Computed properties of Ta2TiBi (Cmcm)

This crystal was built from Hf2TiBi (Cmcm) by replacing Hf by Ta.

Structure relaxed by PBEsol in the program GPAW. Relaxed separately: the machine-learned potential PET-MAD-S 1.6, r2SCAN (VASP) and SOGGA11 (VASP).

Computing times, on virtual CPUs of a shared Intel Xeon server
Method | k-points | One run
PBEsol (GPAW) | 9×9×9 | 7 min on 8 CPUs
SOGGA11 (VASP) | 9×9×9 | not given
r2SCAN (VASP) | 9×9×9 | not given
PET-MAD-S 1.6 | n/a | under 1 s on 1 CPU
One run is the wall time to compute the 8-atom cell from scratch, at fixed geometry with those k-points, plus any analysis of its bands, orbitals and charges, which differs between methods.

The cell's proportions changed by 28% as it relaxed. SOGGA11 is a GGA of the Minnesota family, which keeps the gradient expansion to second order and was otherwise fitted to molecules. The density of states is a broadened average over interpolated bands, and can be 20% or more from the value at the Fermi level itself.

data_Ta2TiBi
_symmetry_space_group_name_H-M 'Cmcm'
_symmetry_Int_Tables_number 63
_cell_length_a 3.531
_cell_length_b 19.235
_cell_length_c 4.561
_cell_angle_alpha 90
_cell_angle_beta 90
_cell_angle_gamma 90
loop_
_atom_site_label
_atom_site_fract_x
_atom_site_fract_y
_atom_site_fract_z
Ti1 0 0.322 0.25
Ta1 0 0.0631 0.75
Ta2 0 0.5511 0.25
Bi1 0 0.1733 0.25

Formation energy (eV/atom): PBEsol gives −0.072, PET-MAD-S 1.6 gives −0.050, r2SCAN gives −0.061, SOGGA11 gives −0.165
Volume per atom (Å³): PBEsol gives 19.36, PET-MAD-S 1.6 gives 19.75, r2SCAN gives 19.88, SOGGA11 gives 20.41
Bulk modulus (GPa): PET-MAD-S 1.6 gives 117
Density of states at E_F (states/eV per atom): PBEsol gives 0.82, r2SCAN gives 0.76, SOGGA11 gives 0.83

It has no band gap in PBEsol, and the states at the Fermi level are mainly Ti d and Ta d.

At 0 K, PET-MAD-S 1.6 finds no imaginary vibration in a supercell of 64 atoms.